Relaxed structures: Na2Zn2O3

In Na2Zn2O3, one O atom in 12 (4-fold site) was replaced by N or Cl. All runs used one cell of 28 atoms, in which the atoms and the lattice relaxed.

Na2Zn2O3 (P43212), relaxed in r2SCAN (VASP):
{"group": "P4_32_12", "cell": {"a": 6.162, "c": 9.359}, "sites": [["Na", "8b", 0.0324, 0.7548, 0.8966], ["O", "4a", 0.1789, 0.1789, 0], ["O", "8b", 0.0128, 0.2577, 0.6553], ["Zn", "8b", 0.0426, 0.7553, 0.3638]]}

Na2Zn2O3 (P43212), relaxed in PBEsol (VASP):
{"group": "P4_32_12", "cell": {"a": 6.174, "c": 9.395}, "sites": [["Na", "8b", 0.0334, 0.754, 0.895], ["O", "4a", 0.177, 0.177, 0], ["O", "8b", 0.0139, 0.2581, 0.6574], ["Zn", "8b", 0.0439, 0.7563, 0.3646]]}

N substituting for O (4-fold site) in Na2Zn2O3 (P43212), 1 in 12, spin-polarized, relaxed in r2SCAN (VASP):
{"group": "C2", "cell": {"a": 8.662, "b": 8.818, "c": 9.356, "beta": 90.63}, "sites": [["N", "2a", 0, 0.323, 0], ["Na", "4c", 0.1017, 0.1274, 0.1484], ["Na", "4c", 0.1021, 0.8644, 0.355], ["Na", "4c", 0.139, 0.3924, 0.3957], ["Na", "4c", 0.1392, 0.6089, 0.1033], ["O", "2b", 0, 0.6815, 0.5], ["O", "4c", 0.1257, 0.3669, 0.6536], ["O", "4c", 0.1267, 0.637, 0.8437], ["O", "4c", 0.1337, 0.1242, 0.4057], ["O", "4c", 0.1346, 0.8751, 0.096], ["O", "4c", 0.1769, 0.9993, 0.7498], ["Zn", "4c", 0.1039, 0.1467, 0.6142], ["Zn", "4c", 0.1042, 0.8542, 0.8864], ["Zn", "4c", 0.1428, 0.3984, 0.8626], ["Zn", "4c", 0.1448, 0.6027, 0.6359]]}

N substituting for O (4-fold site) in Na2Zn2O3 (P43212), 1 in 12, spin-polarized, relaxed in PBEsol (VASP):
{"group": "C2", "cell": {"a": 8.681, "b": 8.823, "c": 9.398, "beta": 90.71}, "sites": [["N", "2a", 0, 0.3267, 0], ["Na", "4c", 0.1025, 0.1297, 0.1475], ["Na", "4c", 0.1029, 0.8629, 0.3558], ["Na", "4c", 0.1392, 0.6077, 0.1041], ["Na", "4c", 0.1411, 0.3929, 0.3937], ["O", "2b", 0, 0.6798, 0.5], ["O", "4c", 0.1248, 0.366, 0.6565], ["O", "4c", 0.126, 0.6381, 0.8413], ["O", "4c", 0.1352, 0.1238, 0.4085], ["O", "4c", 0.1357, 0.8757, 0.0941], ["O", "4c", 0.1748, 0.9999, 0.7503], ["Zn", "4c", 0.1017, 0.1466, 0.6152], ["Zn", "4c", 0.1031, 0.8546, 0.8858], ["Zn", "4c", 0.1419, 0.398, 0.8642], ["Zn", "4c", 0.1441, 0.6008, 0.6353]]}

Cl substituting for O (4-fold site) in Na2Zn2O3 (P43212), 1 in 12, relaxed in r2SCAN (VASP):
{"group": "C2", "cell": {"a": 8.833, "b": 8.946, "c": 9.63, "beta": 91.01}, "sites": [["Cl", "2b", 0, 0.3215, 0.5], ["Na", "4c", 0.092, 0.114, 0.6693], ["Na", "4c", 0.0972, 0.8641, 0.8676], ["Na", "4c", 0.1376, 0.3926, 0.891], ["Na", "4c", 0.141, 0.6111, 0.6081], ["O", "2a", 0, 0.6825, 0], ["O", "4c", 0.1281, 0.8699, 0.592], ["O", "4c", 0.1292, 0.3669, 0.144], ["O", "4c", 0.1306, 0.6341, 0.3382], ["O", "4c", 0.1319, 0.1237, 0.9067], ["O", "4c", 0.1698, 0.0022, 0.2527], ["Zn", "4c", 0.1054, 0.8507, 0.3838], ["Zn", "4c", 0.1073, 0.1464, 0.1103], ["Zn", "4c", 0.148, 0.607, 0.1269], ["Zn", "4c", 0.174, 0.4152, 0.3354]]}

Cl substituting for O (4-fold site) in Na2Zn2O3 (P43212), 1 in 12, relaxed in PBEsol (VASP):
{"group": "C2", "cell": {"a": 8.841, "b": 8.928, "c": 9.702, "beta": 91.03}, "sites": [["Cl", "2b", 0, 0.3257, 0.5], ["Na", "4c", 0.0922, 0.1175, 0.6688], ["Na", "4c", 0.0987, 0.8615, 0.8692], ["Na", "4c", 0.1386, 0.3934, 0.891], ["Na", "4c", 0.1431, 0.612, 0.6096], ["O", "2a", 0, 0.6789, 0], ["O", "4c", 0.1281, 0.3646, 0.1473], ["O", "4c", 0.1285, 0.6356, 0.3348], ["O", "4c", 0.1293, 0.872, 0.5881], ["O", "4c", 0.1331, 0.1224, 0.9087], ["O", "4c", 0.169, 0.002, 0.2521], ["Zn", "4c", 0.1031, 0.8516, 0.3825], ["Zn", "4c", 0.1059, 0.1445, 0.1101], ["Zn", "4c", 0.1474, 0.6047, 0.1271], ["Zn", "4c", 0.174, 0.4159, 0.3365]]}
